Relaxed structures: YbAu2In

Biaxial strain was applied to YbAu2In in the (111) plane. Positive strain is tensile. The atoms and the rest of the lattice relaxed, so that the only stress is the imposed one.

YbAu2In (Fm-3m), -1.5% biaxial strain in the (111) plane, relaxed in PBEsol (VASP):
{"group": "R-3m", "cell": {"a": 4.756, "c": 11.997}, "sites": [["Au", "6c", 0, 0, 0.2519], ["In", "3a", 0, 0, 0], ["Yb", "3b", 0, 0, 0.5]]}

YbAu2In (Fm-3m), -0.75% biaxial strain in the (111) plane, relaxed in PBEsol (VASP):
{"group": "R-3m", "cell": {"a": 4.792, "c": 11.906}, "sites": [["Au", "6c", 0, 0, 0.2509], ["In", "3a", 0, 0, 0], ["Yb", "3b", 0, 0, 0.5]]}

YbAu2In (Fm-3m), +0.75% biaxial strain in the (111) plane, relaxed in PBEsol (VASP):
{"group": "R-3m", "cell": {"a": 4.864, "c": 11.754}, "sites": [["Au", "6c", 0, 0, 0.2491], ["In", "3a", 0, 0, 0], ["Yb", "3b", 0, 0, 0.5]]}

YbAu2In (Fm-3m), +1.5% biaxial strain in the (111) plane, relaxed in PBEsol (VASP) (doubtful):
{"group": "R-3m", "cell": {"a": 4.9, "c": 11.694}, "sites": [["Au", "6c", 0, 0, 0.2484], ["In", "3a", 0, 0, 0], ["Yb", "3b", 0, 0, 0.5]]}

YbAu2In (Fm-3m), +1.5% biaxial strain in the (111) plane, other dimensions held, relaxed in PBEsol (VASP):
{"group": "R-3m", "cell": {"a": 4.9, "c": 11.826}, "sites": [["Au", "6c", 0, 0, 0.2489], ["In", "3a", 0, 0, 0], ["Yb", "3b", 0, 0, 0.5]]}
